Relaxed structures: Si3GeO8

In Si3GeO8, every Si atom was replaced by Ti, Zr or Hf. Each began in the structure of Si3GeO8, and the atoms and the lattice relaxed within its symmetry.

Si3GeO8 (Pmmm), relaxed in PBEsol+U (Quantum ESPRESSO):
{"group": "Pmmm", "cell": {"a": 2.73, "b": 6.007, "c": 6.036}, "sites": [["Ge", "1a", 0, 0, 0], ["O", "2o", 0.5, 0.2045, 0], ["O", "2p", 0.5, 0.3073, 0.5], ["O", "2q", 0, 0, 0.3138], ["O", "2r", 0, 0.5, 0.1935], ["Si", "1d", 0.5, 0, 0.5], ["Si", "1f", 0.5, 0.5, 0], ["Si", "1g", 0, 0.5, 0.5]]}

Si3GeO8 (Pmmm), relaxed in BEEF-vdW (VASP):
{"group": "Pmmm", "cell": {"a": 2.747, "b": 6.063, "c": 6.095}, "sites": [["Ge", "1a", 0, 0, 0], ["O", "2o", 0.5, 0.2042, 0], ["O", "2p", 0.5, 0.3084, 0.5], ["O", "2q", 0, 0, 0.3149], ["O", "2r", 0, 0.5, 0.1924], ["Si", "1d", 0.5, 0, 0.5], ["Si", "1f", 0.5, 0.5, 0], ["Si", "1g", 0, 0.5, 0.5]]}

Si3GeO8 (Pmmm), relaxed in r2SCAN+D3(BJ) (our DFT code):
{"group": "Pmmm", "cell": {"a": 2.715, "b": 5.972, "c": 5.999}, "sites": [["Ge", "1a", 0, 0, 0], ["O", "2o", 0.5, 0.2045, 0], ["O", "2p", 0.5, 0.307, 0.5], ["O", "2q", 0, 0, 0.3133], ["O", "2r", 0, 0.5, 0.1938], ["Si", "1d", 0.5, 0, 0.5], ["Si", "1f", 0.5, 0.5, 0], ["Si", "1g", 0, 0.5, 0.5]]}

Si3GeO8 (Pmmm), relaxed in vdW-DF-cx (SIESTA):
{"group": "Pmmm", "cell": {"a": 2.758, "b": 6.027, "c": 6.054}, "sites": [["Ge", "1a", 0, 0, 0], ["O", "2o", 0.5, 0.2048, 0], ["O", "2p", 0.5, 0.3073, 0.5], ["O", "2q", 0, 0, 0.3143], ["O", "2r", 0, 0.5, 0.1935], ["Si", "1d", 0.5, 0, 0.5], ["Si", "1f", 0.5, 0.5, 0], ["Si", "1g", 0, 0.5, 0.5]]}

Ti3GeO8 (Pmmm), relaxed in PBEsol+U (Quantum ESPRESSO):
{"group": "Pmmm", "cell": {"a": 2.937, "b": 6.445, "c": 6.468}, "sites": [["Ge", "1a", 0, 0, 0], ["O", "2m", 0, 0.3004, 0], ["O", "2n", 0, 0.1949, 0.5], ["O", "2s", 0.5, 0, 0.1905], ["O", "2t", 0.5, 0.5, 0.3044], ["Ti", "1d", 0.5, 0, 0.5], ["Ti", "1f", 0.5, 0.5, 0], ["Ti", "1g", 0, 0.5, 0.5]]}

Ti3GeO8 (Pmmm), relaxed in BEEF-vdW (VASP):
{"group": "Pmmm", "cell": {"a": 2.954, "b": 6.539, "c": 6.555}, "sites": [["Ge", "1a", 0, 0, 0], ["O", "2m", 0, 0.3015, 0], ["O", "2n", 0, 0.1945, 0.5], ["O", "2s", 0.5, 0, 0.1901], ["O", "2t", 0.5, 0.5, 0.3049], ["Ti", "1d", 0.5, 0, 0.5], ["Ti", "1f", 0.5, 0.5, 0], ["Ti", "1g", 0, 0.5, 0.5]]}

Ti3GeO8 (Pmmm), relaxed in r2SCAN+D3(BJ) (our DFT code):
{"group": "Pmmm", "cell": {"a": 2.92, "b": 6.424, "c": 6.445}, "sites": [["Ge", "1a", 0, 0, 0], ["O", "2m", 0, 0.2994, 0], ["O", "2n", 0, 0.1953, 0.5], ["O", "2s", 0.5, 0, 0.1901], ["O", "2t", 0.5, 0.5, 0.3039], ["Ti", "1d", 0.5, 0, 0.5], ["Ti", "1f", 0.5, 0.5, 0], ["Ti", "1g", 0, 0.5, 0.5]]}

Ti3GeO8 (Pmmm), relaxed in HSE06 (our DFT code):
{"group": "Pmmm", "cell": {"a": 2.916, "b": 6.425, "c": 6.445}, "sites": [["Ge", "1a", 0, 0, 0], ["O", "2m", 0, 0.3009, 0], ["O", "2n", 0, 0.1945, 0.5], ["O", "2s", 0.5, 0, 0.1896], ["O", "2t", 0.5, 0.5, 0.3049], ["Ti", "1d", 0.5, 0, 0.5], ["Ti", "1f", 0.5, 0.5, 0], ["Ti", "1g", 0, 0.5, 0.5]]}

Ti3GeO8 (Pmmm), relaxed in vdW-DF-cx (SIESTA):
{"group": "Pmmm", "cell": {"a": 2.94, "b": 6.467, "c": 6.484}, "sites": [["Ge", "1a", 0, 0, 0], ["O", "2m", 0, 0.302, 0], ["O", "2n", 0, 0.195, 0.5], ["O", "2s", 0.5, 0, 0.1925], ["O", "2t", 0.5, 0.5, 0.3044], ["Ti", "1d", 0.5, 0, 0.5], ["Ti", "1f", 0.5, 0.5, 0], ["Ti", "1g", 0, 0.5, 0.5]]}

Zr3GeO8 (Pmmm), relaxed in PBEsol+U (Quantum ESPRESSO):
{"group": "Pmmm", "cell": {"a": 3.16, "b": 6.706, "c": 6.79}, "sites": [["Ge", "1a", 0, 0, 0], ["O", "2m", 0, 0.2911, 0], ["O", "2n", 0, 0.1943, 0.5], ["O", "2s", 0.5, 0, 0.1828], ["O", "2t", 0.5, 0.5, 0.3038], ["Zr", "1d", 0.5, 0, 0.5], ["Zr", "1f", 0.5, 0.5, 0], ["Zr", "1g", 0, 0.5, 0.5]]}

Zr3GeO8 (Pmmm), relaxed in BEEF-vdW (VASP):
{"group": "Pmmm", "cell": {"a": 3.197, "b": 6.788, "c": 6.876}, "sites": [["Ge", "1a", 0, 0, 0], ["O", "2m", 0, 0.2921, 0], ["O", "2n", 0, 0.1942, 0.5], ["O", "2s", 0.5, 0, 0.183], ["O", "2t", 0.5, 0.5, 0.304], ["Zr", "1d", 0.5, 0, 0.5], ["Zr", "1f", 0.5, 0.5, 0], ["Zr", "1g", 0, 0.5, 0.5]]}

Zr3GeO8 (Pmmm), relaxed in r2SCAN+D3(BJ) (our DFT code):
{"group": "Pmmm", "cell": {"a": 3.166, "b": 6.692, "c": 6.785}, "sites": [["Ge", "1a", 0, 0, 0], ["O", "2m", 0, 0.2893, 0], ["O", "2n", 0, 0.1944, 0.5], ["O", "2s", 0.5, 0, 0.1817], ["O", "2t", 0.5, 0.5, 0.3035], ["Zr", "1d", 0.5, 0, 0.5], ["Zr", "1f", 0.5, 0.5, 0], ["Zr", "1g", 0, 0.5, 0.5]]}

Zr3GeO8 (Pmmm), relaxed in HSE06 (our DFT code):
{"group": "Pmmm", "cell": {"a": 3.161, "b": 6.692, "c": 6.785}, "sites": [["Ge", "1a", 0, 0, 0], ["O", "2m", 0, 0.2903, 0], ["O", "2n", 0, 0.194, 0.5], ["O", "2s", 0.5, 0, 0.1812], ["O", "2t", 0.5, 0.5, 0.304], ["Zr", "1d", 0.5, 0, 0.5], ["Zr", "1f", 0.5, 0.5, 0], ["Zr", "1g", 0, 0.5, 0.5]]}

Zr3GeO8 (Pmmm), relaxed in vdW-DF-cx (SIESTA):
{"group": "Pmmm", "cell": {"a": 3.184, "b": 6.726, "c": 6.805}, "sites": [["Ge", "1a", 0, 0, 0], ["O", "2m", 0, 0.293, 0], ["O", "2n", 0, 0.1941, 0.5], ["O", "2s", 0.5, 0, 0.1843], ["O", "2t", 0.5, 0.5, 0.3042], ["Zr", "1d", 0.5, 0, 0.5], ["Zr", "1f", 0.5, 0.5, 0], ["Zr", "1g", 0, 0.5, 0.5]]}

Hf3GeO8 (Pmmm), relaxed in r2SCAN (our DFT code):
{"group": "Pmmm", "cell": {"a": 3.143, "b": 6.68, "c": 6.761}, "sites": [["Ge", "1a", 0, 0, 0], ["Hf", "1d", 0.5, 0, 0.5], ["Hf", "1f", 0.5, 0.5, 0], ["Hf", "1g", 0, 0.5, 0.5], ["O", "2m", 0, 0.2907, 0], ["O", "2n", 0, 0.195, 0.5], ["O", "2s", 0.5, 0, 0.1828], ["O", "2t", 0.5, 0.5, 0.3033]]}

Hf3GeO8 (Pmmm), relaxed in PBEsol (our DFT code):
{"group": "Pmmm", "cell": {"a": 3.137, "b": 6.684, "c": 6.756}, "sites": [["Ge", "1a", 0, 0, 0], ["Hf", "1d", 0.5, 0, 0.5], ["Hf", "1f", 0.5, 0.5, 0], ["Hf", "1g", 0, 0.5, 0.5], ["O", "2m", 0, 0.2919, 0], ["O", "2n", 0, 0.1949, 0.5], ["O", "2s", 0.5, 0, 0.1837], ["O", "2t", 0.5, 0.5, 0.3035]]}

Hf3GeO8 (Pmmm), relaxed in PBEsol+U (Quantum ESPRESSO):
{"group": "Pmmm", "cell": {"a": 3.141, "b": 6.676, "c": 6.751}, "sites": [["Ge", "1a", 0, 0, 0], ["Hf", "1d", 0.5, 0, 0.5], ["Hf", "1f", 0.5, 0.5, 0], ["Hf", "1g", 0, 0.5, 0.5], ["O", "2m", 0, 0.2921, 0], ["O", "2n", 0, 0.1947, 0.5], ["O", "2s", 0.5, 0, 0.1838], ["O", "2t", 0.5, 0.5, 0.3037]]}

Hf3GeO8 (Pmmm), relaxed in BEEF-vdW (VASP):
{"group": "Pmmm", "cell": {"a": 3.166, "b": 6.739, "c": 6.815}, "sites": [["Ge", "1a", 0, 0, 0], ["Hf", "1d", 0.5, 0, 0.5], ["Hf", "1f", 0.5, 0.5, 0], ["Hf", "1g", 0, 0.5, 0.5], ["O", "2m", 0, 0.2936, 0], ["O", "2n", 0, 0.1946, 0.5], ["O", "2s", 0.5, 0, 0.1845], ["O", "2t", 0.5, 0.5, 0.3038]]}

Hf3GeO8 (Pmmm), relaxed in r2SCAN+D3(BJ) (our DFT code):
{"group": "Pmmm", "cell": {"a": 3.139, "b": 6.665, "c": 6.745}, "sites": [["Ge", "1a", 0, 0, 0], ["Hf", "1d", 0.5, 0, 0.5], ["Hf", "1f", 0.5, 0.5, 0], ["Hf", "1g", 0, 0.5, 0.5], ["O", "2m", 0, 0.2905, 0], ["O", "2n", 0, 0.195, 0.5], ["O", "2s", 0.5, 0, 0.1829], ["O", "2t", 0.5, 0.5, 0.3032]]}

Hf3GeO8 (Pmmm), relaxed in HSE06 (our DFT code):
{"group": "Pmmm", "cell": {"a": 3.144, "b": 6.677, "c": 6.761}, "sites": [["Ge", "1a", 0, 0, 0], ["Hf", "1d", 0.5, 0, 0.5], ["Hf", "1f", 0.5, 0.5, 0], ["Hf", "1g", 0, 0.5, 0.5], ["O", "2m", 0, 0.2908, 0], ["O", "2n", 0, 0.1946, 0.5], ["O", "2s", 0.5, 0, 0.1819], ["O", "2t", 0.5, 0.5, 0.3036]]}

Hf3GeO8 (Pmmm), relaxed in vdW-DF-cx (SIESTA):
{"group": "Pmmm", "cell": {"a": 3.159, "b": 6.688, "c": 6.763}, "sites": [["Ge", "1a", 0, 0, 0], ["Hf", "1d", 0.5, 0, 0.5], ["Hf", "1f", 0.5, 0.5, 0], ["Hf", "1g", 0, 0.5, 0.5], ["O", "2m", 0, 0.2942, 0], ["O", "2n", 0, 0.1945, 0.5], ["O", "2s", 0.5, 0, 0.1853], ["O", "2t", 0.5, 0.5, 0.304]]}
